Relaxed structures: Mg2Ir2Si

Films of Mg2Ir2Si with (100) faces were cut to different thicknesses. Each has the bulk's composition, and bare surfaces. Indices refer to the conventional cell of the ordered crystal (P4/mbm). The in-plane lattice was held at the bulk's, and all atoms relaxed.

Mg2Ir2Si (P4/mbm), relaxed in PBEsol:
{"group": "P4/mbm", "cell": {"a": 6.091, "c": 4.353}, "sites": [["Ir", "4h", 0.1483, 0.3517, 0.5], ["Mg", "4g", 0.1651, 0.6651, 0], ["Si", "2b", 0, 0, 0.5]]}

Mg2Ir2Si (P4/mbm), relaxed in r2SCAN+SOC:
{"group": "P4/mbm", "cell": {"a": 6.103, "c": 4.357}, "sites": [["Ir", "4h", 0.1487, 0.3513, 0.5], ["Mg", "4g", 0.1646, 0.6646, 0], ["Si", "2b", 0, 0, 0.5]]}

The (100) surface of Mg2Ir2Si (P4/mbm), 6.1 Å film, relaxed in r2SCAN:
10
Lattice="6.1037 0.0019 0 -0.0013 4.356 0 0 0 18.0571" pbc="T T F"
Mg 2.154 4.352 6.465
Ir 3.931 2.175 6.777
Si 6.022 2.175 7.523
Ir 2.031 2.174 8.289
Mg 4.178 4.353 8.42
Mg 1.126 4.352 9.636
Ir 5.083 2.175 9.766
Si 2.97 2.174 10.532
Ir 0.879 2.174 11.279
Mg 5.206 4.353 11.59

The (100) surface of Mg2Ir2Si (P4/mbm), 6.1 Å film, relaxed in PBEsol:
10
Lattice="6.0918 0.002 0 -0.0013 4.3534 0 0 0 18.0571" pbc="T T F"
Mg 2.14 4.349 6.475
Ir 3.919 2.173 6.782
Si 6.02 2.174 7.508
Ir 2.034 2.173 8.312
Mg 4.167 4.35 8.421
Mg 1.121 4.349 9.634
Ir 5.08 2.174 9.743
Si 2.975 2.173 10.548
Ir 0.873 2.172 11.274
Mg 5.186 4.35 11.581

The (100) surface of Mg2Ir2Si (P4/mbm), 6.1 Å film, relaxed in r2SCAN+SOC:
10
Lattice="6.1036 0.0019 0 -0.0013 4.3575 0 0 0 18.0571" pbc="T T F"
Mg 2.152 4.353 6.474
Ir 3.93 2.175 6.775
Si 6.022 2.176 7.526
Ir 2.033 2.175 8.288
Mg 4.178 4.354 8.423
Mg 1.127 4.353 9.632
Ir 5.085 2.176 9.767
Si 2.97 2.175 10.53
Ir 0.878 2.174 11.281
Mg 5.204 4.354 11.581

The (100) surface of Mg2Ir2Si (P4/mbm), 9.1 Å film, relaxed in r2SCAN:
15
Lattice="6.1037 0.0019 0 -0.0013 4.356 0 0 0 21.1016" pbc="T T F"
Mg 2.25 4.351 6.44
Ir 3.973 2.174 6.824
Si 0 2.172 7.447
Ir 2.068 2.173 8.354
Mg 4.182 4.352 8.432
Mg 1.041 4.351 9.547
Ir 5.2 2.174 9.668
Si 3.053 2.173 10.551
Ir 0.906 2.173 11.434
Mg 5.065 4.352 11.555
Ir 4.038 2.174 12.748
Mg 1.924 4.351 12.669
Si 0.003 2.172 13.655
Ir 2.134 2.173 14.277
Mg 3.855 4.352 14.662

The (100) surface of Mg2Ir2Si (P4/mbm), 9.1 Å film, relaxed in PBEsol:
15
Lattice="6.0918 0.002 0 -0.0013 4.3534 0 0 0 21.1016" pbc="T T F"
Mg 2.23 4.348 6.456
Ir 3.956 2.172 6.837
Si 0.003 2.171 7.435
Ir 2.06 2.172 8.37
Mg 4.164 4.349 8.444
Mg 1.038 4.348 9.553
Ir 5.198 2.173 9.661
Si 3.047 2.172 10.551
Ir 0.897 2.171 11.441
Mg 5.055 4.349 11.549
Ir 4.034 2.172 12.731
Mg 1.93 4.349 12.657
Si 0 2.171 13.667
Ir 2.139 2.172 14.265
Mg 3.864 4.349 14.645

The (100) surface of Mg2Ir2Si (P4/mbm), 9.1 Å film, relaxed in r2SCAN+SOC:
15
Lattice="6.1036 0.0019 0 -0.0013 4.3575 0 0 0 21.1016" pbc="T T F"
Mg 2.246 4.353 6.439
Ir 3.961 2.174 6.828
Si 6.096 2.175 7.445
Ir 2.06 2.174 8.354
Mg 4.175 4.353 8.435
Mg 1.037 4.352 9.542
Ir 5.199 2.175 9.673
Si 3.053 2.174 10.551
Ir 0.907 2.173 11.429
Mg 5.068 4.353 11.56
Ir 4.047 2.174 12.748
Mg 1.93 4.352 12.666
Si 0.011 2.173 13.657
Ir 2.146 2.174 14.274
Mg 3.859 4.353 14.662

The (100) surface of Mg2Ir2Si (P4/mbm), 12.2 Å film, relaxed in r2SCAN:
20
Lattice="6.1037 0.0019 0 -0.0013 4.356 0 0 0 24.1491" pbc="T T F"
Mg 2.234 4.35 6.419
Ir 3.933 2.173 6.829
Si 6.061 2.173 7.444
Ir 2.029 2.172 8.339
Mg 4.154 4.351 8.438
Mg 1.004 4.35 9.529
Ir 5.186 2.173 9.688
Si 3.011 2.172 10.504
Ir 0.895 2.172 11.479
Mg 5.079 4.351 11.542
Mg 2.027 4.35 12.606
Ir 3.947 2.173 12.668
Si 6.063 2.173 13.644
Ir 2.134 2.172 14.46
Mg 4.056 4.351 14.619
Mg 1.102 4.35 15.71
Ir 5.081 2.173 15.809
Si 3.009 2.172 16.703
Ir 0.881 2.172 17.319
Mg 5.286 4.351 17.728

The (100) surface of Mg2Ir2Si (P4/mbm), 12.2 Å film, relaxed in PBEsol:
20
Lattice="6.0918 0.002 0 -0.0013 4.3534 0 0 0 24.1491" pbc="T T F"
Mg 2.21 4.348 6.447
Ir 3.919 2.172 6.845
Si 6.054 2.172 7.436
Ir 2.023 2.171 8.359
Mg 4.141 4.348 8.455
Mg 1.005 4.347 9.54
Ir 5.188 2.172 9.685
Si 3.015 2.171 10.51
Ir 0.895 2.17 11.476
Mg 5.07 4.348 11.544
Mg 2.024 4.348 12.603
Ir 3.941 2.171 12.671
Si 6.061 2.172 13.637
Ir 2.142 2.171 14.463
Mg 4.051 4.348 14.608
Mg 1.095 4.347 15.693
Ir 5.069 2.172 15.789
Si 3.008 2.171 16.712
Ir 0.873 2.17 17.303
Mg 5.257 4.348 17.701

The (100) surface of Mg2Ir2Si (P4/mbm), 12.2 Å film, relaxed in r2SCAN+SOC:
20
Lattice="6.1036 0.0019 0 -0.0013 4.3575 0 0 0 24.1491" pbc="T T F"
Mg 2.225 4.352 6.43
Ir 3.927 2.173 6.835
Si 6.059 2.174 7.44
Ir 2.024 2.173 8.34
Mg 4.155 4.352 8.439
Mg 1.007 4.351 9.526
Ir 5.194 2.174 9.694
Si 3.015 2.173 10.501
Ir 0.898 2.172 11.479
Mg 5.083 4.352 11.543
Mg 2.031 4.352 12.605
Ir 3.95 2.173 12.668
Si 6.066 2.174 13.647
Ir 2.142 2.173 14.453
Mg 4.059 4.352 14.622
Mg 1.103 4.351 15.709
Ir 5.076 2.174 15.808
Si 3.007 2.173 16.707
Ir 0.875 2.172 17.313
Mg 5.277 4.353 17.717
